Monoclinic BiInSb2Te6 from first principles

The starting structure is that of Sb2Te3 (R-3m), with 1/4 of the Sb replaced by In and 1/4 of the Sb replaced by Bi in one ordered arrangement.

r2SCAN+D3(BJ): meta-GGA DFT (VASP), gave the structure
HSE06+D3(BJ): hybrid DFT (VASP), at the r2SCAN+D3(BJ) geometry
rev-vdW-DF2: plane-wave DFT (VASP), relaxed for itself
SevenNet-0+D3(BJ): machine-learned potential, relaxed for itself

Computing times, on virtual CPUs of a shared Intel Xeon server
Method | k-points | One run
r2SCAN+D3(BJ) (VASP) | 4×6×3 | not given
r2SCAN+D3(BJ) (GPAW) | 4×6×3 | 8.5 min on 8 CPUs
rev-vdW-DF2 (VASP) | 4×6×3 | not given
r2SCAN+rVV10 (VASP) | 4×6×3 | not given
MGGAC (VASP) | 4×6×3 | not given
HSE06+D3(BJ) (VASP) | 2×3×2 | not given
SevenNet-0+D3(BJ) | n/a | under 1 s on 1 CPU
One run is the wall time to compute the 10-atom cell from scratch, at fixed geometry with those k-points, plus any analysis of its bands, orbitals and charges, which differs between methods.

Spin-orbit coupling is left out of the properties listed below, though the crystal holds Bi, Sb and Te.

The crystal is monoclinic (Pm). Its primitive cell in POSCAR format:
BiInSb2Te6
1.0
7.4229 0 0.0369
0 4.3014 0
-2.4289 0 10.2949
In Sb Te Bi
1 2 6 1
Direct
0.1019 0.5 0.8051
0.6003 0 0.8068
0.3956 0 0.1902
0.7777 0 0.3591
0.2183 0 0.6532
0.0084 0 0.9901
0.2909 0.5 0.3578
0.7196 0.5 0.6488
0.4917 0.5 0.997
0.8956 0.5 0.1919

In has 6 Te at 2.93 to 3.14 Å; Bi has 6 Te at 3.04 to 3.27 Å; Sb has 6 Te at 2.93 to 3.21 Å.

At 0 K, SevenNet-0+D3(BJ) finds no imaginary vibration in a supercell of 80 atoms.

Band gap (eV): r2SCAN+D3(BJ) gives 0.07, HSE06+D3(BJ) gives 0.27, rev-vdW-DF2 gives 0.00
Formation energy (eV/atom): r2SCAN+D3(BJ) gives −0.228, rev-vdW-DF2 gives −0.179, SevenNet-0+D3(BJ) gives −0.216
Volume per atom (Å³): r2SCAN+D3(BJ) gives 32.91, rev-vdW-DF2 gives 32.83, SevenNet-0+D3(BJ) gives 31.55
Bulk modulus (GPa): SevenNet-0+D3(BJ) gives 41